Relaxed structures from a DFT study of InAs (F-43m) with Ge on 1.56% of the As sites (2.8×10²⁰ cm⁻³); periodic array of neutral dopants, at the undoped r2SCAN+rVV10 lattice

They can include metastable forms, forms that only their symmetry keeps from distorting, and reference structures, such as a clean host or a free molecule. Many lattices were held, and may come from another functional.

A doped cell (63 As, 1 Ge and 64 In atoms), relaxed in r2SCAN on the undoped crystal's lattice:
128
Lattice="0 12.1647 12.1647 12.1647 0 12.1647 12.1647 12.1647 0" pbc="T T T"
In 6.081 6.081 -0.001
In 9.124 9.124 -0.001
As 1.521 1.521 1.514
As 4.56 4.56 1.519
As 7.603 7.603 1.521
As 10.646 10.646 1.519
In 3.039 0.002 3.037
In 0.002 3.039 3.037
In 6.083 3.042 3.041
In 3.042 6.083 3.041
In 9.124 6.081 3.042
In 6.081 9.124 3.042
In 12.163 9.123 3.041
In 9.123 12.163 3.041
As 4.562 1.519 4.562
As 1.519 4.562 4.562
As 7.604 4.56 4.563
As 4.56 7.604 4.563
As 10.646 7.602 4.563
As 7.602 10.646 4.563
As 13.687 10.644 4.562
As 10.644 13.687 4.562
In 6.086 0.002 6.084
In 3.042 3.042 6.082
In 0.002 6.086 6.084
In 6.083 6.083 6.081
In 9.123 9.123 6.081
In 15.204 9.12 6.084
In 12.164 12.164 6.082
In 9.12 15.204 6.084
As 7.61 1.521 7.603
As 4.562 4.562 7.604
As 10.641 4.565 7.615
As 1.521 7.61 7.603
As 7.603 7.603 7.602
As 13.685 7.596 7.603
As 4.565 10.641 7.615
As 10.644 10.644 7.604
As 16.726 10.644 7.602
As 7.596 13.685 7.603
As 13.685 13.685 7.603
As 10.644 16.726 7.602
In 6.086 3.039 9.121
In 3.039 6.086 9.121
In 9.121 6.084 9.121
In 6.084 9.121 9.121
In 12.167 9.12 9.121
In 18.248 9.123 9.125
In 9.12 12.167 9.121
In 15.206 12.164 9.124
In 12.164 15.206 9.124
In 9.123 18.248 9.125
As 10.641 1.533 10.647
As 7.603 4.562 10.645
As 13.673 4.565 10.647
As 4.562 7.603 10.645
As 10.644 7.603 10.645
As 16.725 7.602 10.643
As 1.533 10.641 10.647
As 7.603 10.644 10.645
As 13.684 10.644 10.644
As 19.769 10.646 10.643
As 4.565 13.673 10.647
As 10.644 13.684 10.644
As 16.726 13.687 10.644
As 7.602 16.725 10.643
As 13.687 16.726 10.644
As 10.646 19.769 10.643
In 6.081 6.081 12.164
In 12.167 6.084 12.167
In 9.125 9.125 12.164
In 15.207 9.123 12.165
In 6.084 12.167 12.167
In 12.167 12.167 12.168
In 18.248 12.163 12.165
In 9.123 15.207 12.165
In 15.204 15.204 12.168
In 21.286 15.203 12.167
In 12.163 18.248 12.165
In 15.203 21.286 12.167
As 10.644 4.562 13.686
As 7.603 7.603 13.685
As 13.686 7.603 13.685
As 4.562 10.644 13.686
As 10.644 10.644 13.685
As 16.725 10.646 13.686
As 7.603 13.686 13.685
As 13.685 13.685 13.692
As 19.768 13.685 13.685
As 10.646 16.725 13.686
As 16.727 16.727 13.685
As 13.685 19.768 13.685
In 9.125 6.081 15.207
In 6.081 9.125 15.207
In 12.167 9.121 15.204
In 9.121 12.167 15.204
In 15.207 12.163 15.219
In 12.163 15.207 15.219
In 18.249 15.203 15.204
In 15.203 18.249 15.204
As 10.644 7.603 16.726
As 7.603 10.644 16.726
As 13.673 10.641 16.723
As 10.641 13.673 16.723
As 16.729 13.697 16.723
As 13.697 16.729 16.723
As 19.768 16.727 16.726
As 16.727 19.768 16.726
In 15.207 9.137 18.246
In 18.233 12.163 18.246
In 9.137 15.207 18.246
In 12.163 18.233 18.246
In 18.249 18.249 18.249
In 21.286 21.286 18.249
In 12.194 12.194 18.276
In 15.177 15.177 18.276
As 10.641 10.641 19.755
Ge 13.685 13.685 19.768
As 16.729 16.729 19.755
As 19.768 19.768 19.768
In 12.163 9.137 21.289
In 9.137 12.163 21.289
In 15.177 12.194 21.259
In 12.194 15.177 21.259
In 18.233 15.207 21.289
In 15.207 18.233 21.289
In 12.163 12.163 24.316
In 15.207 15.207 24.316
